SrFe2Si9 (C2/c)

The starting structure is that of BaRh2Si9 (C2/c), with Rh replaced by Fe, and Ba replaced by Sr.

Method
VASP relaxed the atoms and the lattice in PBE, with PBE PAW potentials (Si, Fe_pv, Sr_sv), a 520 eV cutoff, Gaussian smearing of 0.1 eV and 5×5×4 k-points along the computed cell's own vectors. The spins are collinear and spin–orbit coupling is left out, so no moment has an orbital part. An atom's moment is the part within a sphere round it, so the atoms' moments needn't add up to the cell's.

Computing times, on virtual CPUs of a shared Intel Xeon server
Method | k-points | Work | Runs | Total CPU time
PBE (VASP) | 5×5×4 | 1 cell of 24 atoms, relaxed | 6 | 7.3 h
A total includes any relaxation, mostly from another method's geometry, and further runs for band edges, spin states, other properties or references, whose cells and meshes can differ.

The PBE formation energy is against the pure elements, each relaxed by the same method, and has no fitted corrections. In a test on known compounds, such values lay typically 0.05 eV per atom from measured enthalpies, and over 0.18 in one case of ten. It doesn't show whether the crystal is stable against other compounds.

Results
Net spin moment of the 24-atom cell: PBE gives 0.00 μB
Formation energy: PBE gives −0.176 eV/atom
Volume: PBE gives 16.21 Å³ per atom

In PBE the state given has no atom with a moment of 0.1 μB or more, and no gap or one of under 0.1 eV. Its spins started with sizes of 3 μB on Fe. The crystal was first relaxed from a start with parallel spins, and two other patterns of signs were then tried at that geometry. Both ended with much the same moments as the first. An order that wasn't tried may lie lower. The relaxation kept the symmetry of the atoms and their starting spins. Any distortions of under 0.02 Å were then averaged out.

Structure
The crystal is monoclinic, C2/c (No. 15), with a = 6.146 Å, b = 20.672 Å, c = 6.124 Å, β = 90.6°. These and the sites are of the conventional cell, and the computed one has 24 atoms.

Element | Site | Position | Spin moment in PBE (μB)
Si | 8f | 0.4969, 0.3469, 0.0359 | 0.00
Si | 8f | 0.2822, 0.1521, 0.2451 | 0.00
Si | 8f | 0.1332, 0.0435, 0.3957 | 0.00
Si | 8f | 0.1253, 0.4547, 0.1040 | 0.00
Si | 4e | 0, 0.7496, 1/4 | 0.00
Fe | 4e | 0, 0.0630, 3/4 | 0.00
Fe | 4e | 0, 0.5642, 1/4 | 0.00
Sr | 4e | 0, 0.3108, 1/4 | 0.00